Relaxed structures: BaAlGeF

In BaAlGeF, every Al atom was replaced by Sc or Ga. Each began in the structure of BaAlGeF, and the atoms and the lattice relaxed within its symmetry.

BaAlGeF (P4/nmm), relaxed in PBEsol (our DFT code):
{"group": "P4/nmm", "origin": 2, "cell": {"a": 4.209, "c": 9.692}, "sites": [["Al", "2a", 0.25, 0.75, 0], ["Ba", "2c", 0.25, 0.25, 0.6587], ["F", "2b", 0.25, 0.75, 0.5], ["Ge", "2c", 0.25, 0.25, 0.1598]]}

BaAlGeF (P4/nmm), relaxed in LDA (GPAW):
{"group": "P4/nmm", "origin": 2, "cell": {"a": 4.174, "c": 9.609}, "sites": [["Al", "2a", 0.25, 0.75, 0], ["Ba", "2c", 0.25, 0.25, 0.6588], ["F", "2b", 0.25, 0.75, 0.5], ["Ge", "2c", 0.25, 0.25, 0.1603]]}

BaAlGeF (P4/nmm), relaxed in HSE03 (our DFT code):
{"group": "P4/nmm", "origin": 2, "cell": {"a": 4.234, "c": 9.919}, "sites": [["Al", "2a", 0.25, 0.75, 0], ["Ba", "2c", 0.25, 0.25, 0.6577], ["F", "2b", 0.25, 0.75, 0.5], ["Ge", "2c", 0.25, 0.25, 0.1553]]}

BaAlGeF (P4/nmm), relaxed in HSE06 (our DFT code):
{"group": "P4/nmm", "origin": 2, "cell": {"a": 4.227, "c": 9.925}, "sites": [["Al", "2a", 0.25, 0.75, 0], ["Ba", "2c", 0.25, 0.25, 0.6579], ["F", "2b", 0.25, 0.75, 0.5], ["Ge", "2c", 0.25, 0.25, 0.155]]}

BaScGeF (P4/nmm), relaxed in PBEsol (our DFT code):
{"group": "P4/nmm", "origin": 2, "cell": {"a": 4.631, "c": 9.112}, "sites": [["Ba", "2c", 0.25, 0.25, 0.6436], ["F", "2b", 0.25, 0.75, 0.5], ["Ge", "2c", 0.25, 0.25, 0.1527], ["Sc", "2a", 0.25, 0.75, 0]]}

BaScGeF (P4/nmm), relaxed in HSE06 (our DFT code):
{"group": "P4/nmm", "origin": 2, "cell": {"a": 4.663, "c": 9.363}, "sites": [["Ba", "2c", 0.25, 0.25, 0.6442], ["F", "2b", 0.25, 0.75, 0.5], ["Ge", "2c", 0.25, 0.25, 0.1499], ["Sc", "2a", 0.25, 0.75, 0]]}

BaGaGeF (P4/nmm), relaxed in PBEsol (our DFT code):
{"group": "P4/nmm", "origin": 2, "cell": {"a": 4.228, "c": 9.591}, "sites": [["Ba", "2c", 0.25, 0.25, 0.6595], ["F", "2b", 0.25, 0.75, 0.5], ["Ga", "2a", 0.25, 0.75, 0], ["Ge", "2c", 0.25, 0.25, 0.1632]]}

BaGaGeF (P4/nmm), relaxed in LDA (GPAW):
{"group": "P4/nmm", "origin": 2, "cell": {"a": 4.197, "c": 9.476}, "sites": [["Ba", "2c", 0.25, 0.25, 0.6598], ["F", "2b", 0.25, 0.75, 0.5], ["Ga", "2a", 0.25, 0.75, 0], ["Ge", "2c", 0.25, 0.25, 0.1641]]}

BaGaGeF (P4/nmm), relaxed in HSE03 (our DFT code):
{"group": "P4/nmm", "origin": 2, "cell": {"a": 4.268, "c": 9.842}, "sites": [["Ba", "2c", 0.25, 0.25, 0.6574], ["F", "2b", 0.25, 0.75, 0.5], ["Ga", "2a", 0.25, 0.75, 0], ["Ge", "2c", 0.25, 0.25, 0.1593]]}

BaGaGeF (P4/nmm), relaxed in HSE06 (our DFT code):
{"group": "P4/nmm", "origin": 2, "cell": {"a": 4.263, "c": 9.838}, "sites": [["Ba", "2c", 0.25, 0.25, 0.6576], ["F", "2b", 0.25, 0.75, 0.5], ["Ga", "2a", 0.25, 0.75, 0], ["Ge", "2c", 0.25, 0.25, 0.159]]}

BaScGeF (P4/nmm), held on the lattice of BaAlGeF, relaxed in r2SCAN (our DFT code):
{"group": "P4/nmm", "origin": 2, "cell": {"a": 4.234, "c": 9.861}, "sites": [["Ba", "2c", 0.25, 0.25, 0.6512], ["F", "2b", 0.25, 0.75, 0.5], ["Ge", "2c", 0.25, 0.25, 0.1651], ["Sc", "2a", 0.25, 0.75, 0]]}

BaScGeF (P4/nmm), held on the lattice of BaAlGeF, relaxed in PBEsol (our DFT code):
{"group": "P4/nmm", "origin": 2, "cell": {"a": 4.216, "c": 9.66}, "sites": [["Ba", "2c", 0.25, 0.25, 0.6505], ["F", "2b", 0.25, 0.75, 0.5], ["Ge", "2c", 0.25, 0.25, 0.1699], ["Sc", "2a", 0.25, 0.75, 0]]}

BaScGeF (P4/nmm), held on the lattice of BaAlGeF, relaxed in HSE06 (our DFT code):
{"group": "P4/nmm", "origin": 2, "cell": {"a": 4.234, "c": 9.894}, "sites": [["Ba", "2c", 0.25, 0.25, 0.6517], ["F", "2b", 0.25, 0.75, 0.5], ["Ge", "2c", 0.25, 0.25, 0.1643], ["Sc", "2a", 0.25, 0.75, 0]]}
